Relaxed structures: SrNb2O6

In SrNb2O6, one O atom in 24 (site 5 of 6) was replaced by S or Se. All runs used one cell of 36 atoms, in which the atoms and the lattice relaxed.

SrNb2O6 (P21/c), relaxed in HSE06 (VASP):
{"group": "P2_1/c", "cell": {"a": 7.731, "b": 5.597, "c": 10.994, "beta": 90.34}, "sites": [["Nb", "4e", 0.0153, 0.5255, 0.1437], ["Nb", "4e", 0.4746, 0.0345, 0.3577], ["O", "4e", 0.0319, 0.7176, 0.9753], ["O", "4e", 0.0456, 0.6411, 0.7134], ["O", "4e", 0.2488, 0.1346, 0.3702], ["O", "4e", 0.2502, 0.0315, 0.6458], ["O", "4e", 0.4516, 0.6457, 0.7144], ["O", "4e", 0.4684, 0.7183, 0.9753], ["Sr", "4e", 0.2499, 0.0341, 0.039]]}

SrNb2O6 (P21/c), relaxed in PBEsol (VASP):
{"group": "P2_1/c", "cell": {"a": 7.648, "b": 5.575, "c": 11.029, "beta": 90.23}, "sites": [["Nb", "4e", 0.0073, 0.5281, 0.1434], ["Nb", "4e", 0.4811, 0.0336, 0.3576], ["O", "4e", 0.0348, 0.7198, 0.9744], ["O", "4e", 0.0496, 0.6368, 0.7123], ["O", "4e", 0.2483, 0.1437, 0.3716], ["O", "4e", 0.2513, 0.0313, 0.6459], ["O", "4e", 0.4485, 0.6409, 0.713], ["O", "4e", 0.4656, 0.7204, 0.9746], ["Sr", "4e", 0.2499, 0.0376, 0.0404]]}

SrNb2O6 (P21/c), relaxed in r2SCAN (VASP):
{"group": "P2_1/c", "cell": {"a": 7.713, "b": 5.611, "c": 11.048, "beta": 90.3}, "sites": [["Nb", "4e", 0.0118, 0.5259, 0.1441], ["Nb", "4e", 0.4769, 0.0333, 0.3571], ["O", "4e", 0.0336, 0.7183, 0.974], ["O", "4e", 0.048, 0.6373, 0.712], ["O", "4e", 0.2485, 0.1403, 0.3708], ["O", "4e", 0.2509, 0.0318, 0.6463], ["O", "4e", 0.4495, 0.6419, 0.7128], ["O", "4e", 0.4667, 0.7191, 0.9741], ["Sr", "4e", 0.2499, 0.0351, 0.039]]}

S substituting for O (site 5 of 6) in SrNb2O6 (P21/c), 1 in 24, relaxed in HSE06 (VASP):
36
Lattice="0.0022 -5.6818 0.037 -7.7393 0.0031 -0.0059 0.0608 0.0742 -11.2065" pbc="T T T"
O -3.574 -1.472 -11.037
O -0.176 -1.488 -10.967
O -1.867 -3.348 -9.808
Nb -7.53 -2.818 -9.625
Nb -3.587 -2.762 -9.631
O -5.736 -2.47 -9.642
S -4.32 -4.951 -8.957
O -7.443 -4.672 -8.683
O -0.27 -1.892 -8.044
O -3.415 -2.033 -7.915
Nb -0.063 -0.067 -7.227
O -1.877 -5.516 -7.078
O -5.79 -0.801 -6.899
Nb -4.029 -0.326 -6.944
Sr -1.876 -3.064 -6.021
O -7.444 -4.457 -5.79
O -4.069 -4.491 -5.751
O -0.225 -1.248 -5.267
O -3.574 -1.284 -5.219
Sr -5.799 -2.69 -5.04
O -1.891 -4.942 -4.081
Nb -7.603 -5.58 -3.97
Nb -3.639 -5.452 -3.895
O -5.777 -0.174 -3.934
O -4.198 -3.677 -3.19
O -7.387 -3.679 -3.149
O -3.494 -0.771 -2.364
O -0.303 -0.811 -2.375
O -1.931 -2.994 -1.669
Nb -0.111 -2.683 -1.623
Nb -4.01 -2.634 -1.61
O -5.799 -2.129 -1.553
Sr -1.946 -5.414 -0.34
O -7.519 -4.009 -0.25
O -4.083 -3.996 -0.345
Sr -5.88 -0.163 -0.054

S substituting for O (site 5 of 6) in SrNb2O6 (P21/c), 1 in 24, relaxed in PBEsol (VASP):
36
Lattice="-0.0016 -5.6485 0.0322 -7.6569 -0.0023 -0.0216 0.0375 0.0641 -11.2405" pbc="T T T"
Sr -5.787 -0.125 -11.241
O -3.543 -1.457 -11.074
O -0.232 -1.481 -10.994
O -1.864 -3.396 -9.864
Nb -7.525 -2.833 -9.673
Nb -3.607 -2.75 -9.663
O -5.69 -2.463 -9.688
S -4.314 -4.94 -8.976
O -7.338 -4.703 -8.759
O -0.315 -1.935 -8.047
O -3.368 -2.057 -7.935
Nb -0.01 -0.097 -7.242
O -1.88 -5.501 -7.105
Nb -3.932 -0.317 -6.973
O -5.743 -0.836 -6.935
Sr -1.864 -3.073 -6.056
O -7.356 -4.429 -5.847
O -4.052 -4.446 -5.785
O -0.253 -1.256 -5.284
O -3.529 -1.295 -5.227
Sr -5.744 -2.653 -5.074
O -1.882 -4.867 -4.125
Nb -7.588 -5.54 -4.004
O -5.715 -0.186 -3.96
Nb -3.662 -5.428 -3.916
O -7.291 -3.64 -3.203
O -4.202 -3.637 -3.215
O -0.35 -0.78 -2.377
O -3.437 -0.746 -2.36
O -1.926 -2.994 -1.689
Nb -0.061 -2.658 -1.632
Nb -3.933 -2.623 -1.624
O -5.757 -2.066 -1.564
Sr -1.932 -5.365 -0.389
O -7.419 -4.003 -0.288
O -4.076 -3.983 -0.346

S substituting for O (site 5 of 6) in SrNb2O6 (P21/c), 1 in 24, relaxed in r2SCAN (VASP):
36
Lattice="0 -5.6899 0.0335 -7.7238 0 -0.0159 0.0463 0.0669 -11.2568" pbc="T T T"
O -3.573 -1.481 -11.086
O -0.212 -1.494 -11.003
O -1.875 -3.396 -9.869
Nb -7.556 -2.836 -9.676
Nb -3.609 -2.771 -9.669
O -5.736 -2.474 -9.693
S -4.331 -4.973 -8.998
O -7.418 -4.727 -8.769
O -0.3 -1.938 -8.056
O -3.4 -2.056 -7.945
Nb -0.041 -0.08 -7.264
O -1.884 -5.532 -7.114
Nb -4.004 -0.318 -6.98
O -5.789 -0.834 -6.934
Sr -1.875 -3.076 -6.051
O -7.421 -4.468 -5.85
O -4.078 -4.487 -5.794
O -0.243 -1.26 -5.277
O -3.562 -1.291 -5.235
Sr -5.79 -2.689 -5.079
O -1.892 -4.918 -4.117
Nb -7.62 -5.589 -3.996
O -5.765 -0.182 -3.954
Nb -3.657 -5.465 -3.912
O -7.362 -3.666 -3.2
O -4.216 -3.668 -3.223
O -3.474 -0.754 -2.361
O -0.33 -0.787 -2.369
O -1.936 -3.008 -1.691
Nb -0.09 -2.687 -1.641
Nb -3.991 -2.645 -1.627
O -5.799 -2.103 -1.569
Sr -1.945 -5.42 -0.363
O -4.099 -4.014 -0.362
O -7.493 -4.02 -0.283
Sr -5.875 -0.174 -0.038

Se substituting for O (site 5 of 6) in SrNb2O6 (P21/c), 1 in 24, relaxed in HSE06 (VASP):
36
Lattice="0.0091 -5.7211 0.0443 -7.7323 0.0125 0.0041 0.0753 0.0887 -11.2644" pbc="T T T"
O -3.555 -1.483 -11.121
O -0.119 -1.464 -11.039
O -1.852 -3.3 -9.86
Nb -7.503 -2.775 -9.674
Nb -3.573 -2.719 -9.657
O -5.702 -2.498 -9.68
Se -4.351 -5.04 -9.069
O -7.478 -4.621 -8.651
O -0.242 -1.838 -8.115
O -3.401 -2.068 -7.909
Nb -0.056 -0.038 -7.265
O -1.869 -5.561 -7.068
O -5.784 -0.798 -6.887
Nb -4.014 -0.348 -6.917
Sr -1.867 -3.095 -6.028
O -7.426 -4.487 -5.771
O -4.053 -4.534 -5.753
O -0.221 -1.272 -5.263
O -3.565 -1.297 -5.206
Sr -5.788 -2.712 -5.02
O -1.872 -4.995 -4.076
Nb -7.593 -5.624 -3.975
Nb -3.63 -5.478 -3.878
O -5.764 -0.16 -3.924
O -4.166 -3.699 -3.208
O -7.377 -3.714 -3.129
O -0.265 -0.814 -2.368
O -3.512 -0.741 -2.345
O -1.92 -2.983 -1.697
Nb -3.965 -2.651 -1.613
Nb -0.091 -2.698 -1.635
O -5.78 -2.182 -1.592
O -4.052 -4.02 -0.38
Sr -1.937 -5.44 -0.282
Sr -5.866 -0.096 -0.339
O -7.526 -4.007 -0.232

Se substituting for O (site 5 of 6) in SrNb2O6 (P21/c), 1 in 24, relaxed in PBEsol (VASP):
36
Lattice="0.0039 -5.6794 0.0362 -7.6579 0.0054 -0.0099 0.0542 0.0718 -11.2956" pbc="T T T"
O -3.524 -1.461 -11.163
O -0.175 -1.46 -11.071
O -1.849 -3.343 -9.919
Nb -7.501 -2.792 -9.717
Nb -3.589 -2.699 -9.692
O -5.661 -2.483 -9.73
Se -4.353 -5.02 -9.081
O -7.381 -4.645 -8.717
O -0.288 -1.886 -8.114
O -3.356 -2.097 -7.925
Nb -0.006 -0.076 -7.267
O -1.876 -5.541 -7.094
O -5.743 -0.835 -6.921
Nb -3.923 -0.348 -6.947
Sr -1.856 -3.104 -6.063
O -7.348 -4.454 -5.823
O -4.041 -4.489 -5.782
O -0.249 -1.276 -5.288
O -3.525 -1.316 -5.214
Sr -5.74 -2.674 -5.058
O -1.868 -4.916 -4.123
Nb -7.581 -5.579 -4.007
Nb -3.656 -5.45 -3.907
O -5.709 -0.188 -3.949
O -7.288 -3.679 -3.185
O -4.181 -3.664 -3.229
O -0.321 -0.787 -2.371
O -3.452 -0.725 -2.341
O -1.914 -3.004 -1.721
Nb -0.045 -2.672 -1.644
Nb -3.893 -2.635 -1.633
O -5.744 -2.122 -1.61
O -4.05 -3.989 -0.367
Sr -1.923 -5.376 -0.348
O -7.433 -3.998 -0.266
Sr -5.808 -0.131 -0.265

Se substituting for O (site 5 of 6) in SrNb2O6 (P21/c), 1 in 24, relaxed in r2SCAN (VASP):
36
Lattice="0.0069 -5.7255 0.0385 -7.723 0.0095 -0.0043 0.0629 0.0769 -11.313" pbc="T T T"
O -3.554 -1.489 -11.172
O -0.154 -1.469 -11.075
O -1.86 -3.346 -9.924
Nb -7.531 -2.792 -9.722
Nb -3.592 -2.727 -9.698
O -5.706 -2.495 -9.734
Se -4.369 -5.056 -9.104
O -7.463 -4.67 -8.73
O -0.275 -1.889 -8.123
O -3.388 -2.09 -7.94
Nb -0.039 -0.057 -7.296
O -1.878 -5.576 -7.102
Nb -3.998 -0.346 -6.953
O -5.788 -0.835 -6.918
Sr -1.866 -3.105 -6.063
O -7.41 -4.499 -5.826
O -4.065 -4.53 -5.793
O -0.239 -1.288 -5.271
O -3.556 -1.308 -5.222
Sr -5.784 -2.713 -5.059
O -1.875 -4.969 -4.115
Nb -7.611 -5.632 -4
Nb -3.647 -5.489 -3.9
O -5.757 -0.176 -3.942
O -7.356 -3.704 -3.178
O -4.188 -3.694 -3.238
O -0.295 -0.79 -2.36
O -3.49 -0.728 -2.343
O -1.924 -3.006 -1.72
Nb -0.07 -2.701 -1.653
Nb -3.948 -2.659 -1.632
O -5.782 -2.158 -1.613
O -4.069 -4.03 -0.391
Sr -1.933 -5.44 -0.319
O -7.504 -4.013 -0.26
Sr -5.86 -0.111 -0.314
